Relaxed structures: NbWMo2S8

A uniaxial stress strained NbWMo2S8 along [010]. Positive strain is tensile. Indices refer to the conventional cell of the ordered crystal (Cm). The atoms and the rest of the lattice relaxed, so that the only stress is the imposed one.

NbWMo2S8 (Cm), -2.4% uniaxial strain along [010], relaxed in PBE+D3(BJ) (GPAW):
{"group": "Cm", "cell": {"a": 11.943, "b": 3.122, "c": 11.148, "beta": 99.28}, "sites": [["Mo", "2a", 0.4987, 0.5, 0.0037], ["Mo", "2a", 0.4993, 0.5, 0.4978], ["Nb", "2a", 0.4994, 0, 0.7482], ["S", "2a", 0.1306, 0.5, 0.9422], ["S", "2a", 0.1312, 0, 0.1913], ["S", "2a", 0.1318, 0.5, 0.4382], ["S", "2a", 0.1337, 0, 0.6848], ["S", "2a", 0.3648, 0.5, 0.6385], ["S", "2a", 0.3663, 0.5, 0.1457], ["S", "2a", 0.3664, 0, 0.3926], ["S", "2a", 0.3667, 0, 0.8962], ["W", "2a", 0.499, 0, 0.2521]]}

NbWMo2S8 (Cm), -1.2% uniaxial strain along [010], relaxed in PBE+D3(BJ) (GPAW):
{"group": "Cm", "cell": {"a": 11.911, "b": 3.16, "c": 11.119, "beta": 99.08}, "sites": [["Mo", "2a", 0.4987, 0.5, 0.0033], ["Mo", "2a", 0.4993, 0.5, 0.4975], ["Nb", "2a", 0.4994, 0, 0.7479], ["S", "2a", 0.1305, 0.5, 0.9419], ["S", "2a", 0.1309, 0, 0.1909], ["S", "2a", 0.1316, 0.5, 0.4378], ["S", "2a", 0.1334, 0, 0.6845], ["S", "2a", 0.365, 0.5, 0.6392], ["S", "2a", 0.3665, 0.5, 0.1464], ["S", "2a", 0.3666, 0, 0.3933], ["S", "2a", 0.3669, 0, 0.897], ["W", "2a", 0.499, 0, 0.2517]]}

NbWMo2S8 (Cm), +1.2% uniaxial strain along [010], relaxed in PBE+D3(BJ) (GPAW):
{"group": "Cm", "cell": {"a": 11.848, "b": 3.237, "c": 11.058, "beta": 98.64}, "sites": [["Mo", "2a", 0.4988, 0.5, 0.0026], ["Mo", "2a", 0.4993, 0.5, 0.4968], ["Nb", "2a", 0.4994, 0, 0.7473], ["S", "2a", 0.1302, 0.5, 0.9412], ["S", "2a", 0.1305, 0, 0.19], ["S", "2a", 0.1311, 0.5, 0.4369], ["S", "2a", 0.1327, 0, 0.6838], ["S", "2a", 0.3654, 0.5, 0.6406], ["S", "2a", 0.3671, 0.5, 0.1478], ["S", "2a", 0.3671, 0, 0.3947], ["S", "2a", 0.3671, 0, 0.8985], ["W", "2a", 0.499, 0, 0.251]]}

NbWMo2S8 (Cm), +2.4% uniaxial strain along [010], relaxed in PBE+D3(BJ) (GPAW):
{"group": "Cm", "cell": {"a": 11.819, "b": 3.275, "c": 11.025, "beta": 98.42}, "sites": [["Mo", "2a", 0.4988, 0.5, 0.0023], ["Mo", "2a", 0.4993, 0.5, 0.4965], ["Nb", "2a", 0.4994, 0, 0.747], ["S", "2a", 0.13, 0.5, 0.9409], ["S", "2a", 0.1303, 0, 0.1896], ["S", "2a", 0.1309, 0.5, 0.4365], ["S", "2a", 0.1324, 0, 0.6835], ["S", "2a", 0.3656, 0.5, 0.6413], ["S", "2a", 0.3672, 0, 0.8993], ["S", "2a", 0.3673, 0.5, 0.1485], ["S", "2a", 0.3674, 0, 0.3954], ["W", "2a", 0.499, 0, 0.2506]]}

NbWMo2S8 (Cm), +2.4% uniaxial strain along [010], other dimensions held, relaxed in PBE+D3(BJ) (GPAW):
{"group": "Cm", "cell": {"a": 11.879, "b": 3.275, "c": 11.089, "beta": 98.86}, "sites": [["Mo", "2a", 0.4988, 0.5, 0.0024], ["Mo", "2a", 0.4994, 0.5, 0.4966], ["Nb", "2a", 0.4994, 0, 0.747], ["S", "2a", 0.1293, 0.5, 0.9417], ["S", "2a", 0.1296, 0, 0.1905], ["S", "2a", 0.1303, 0.5, 0.4373], ["S", "2a", 0.1318, 0, 0.6842], ["S", "2a", 0.3664, 0.5, 0.6403], ["S", "2a", 0.368, 0, 0.8984], ["S", "2a", 0.368, 0.5, 0.1477], ["S", "2a", 0.3681, 0, 0.3944], ["W", "2a", 0.499, 0, 0.2508]]}
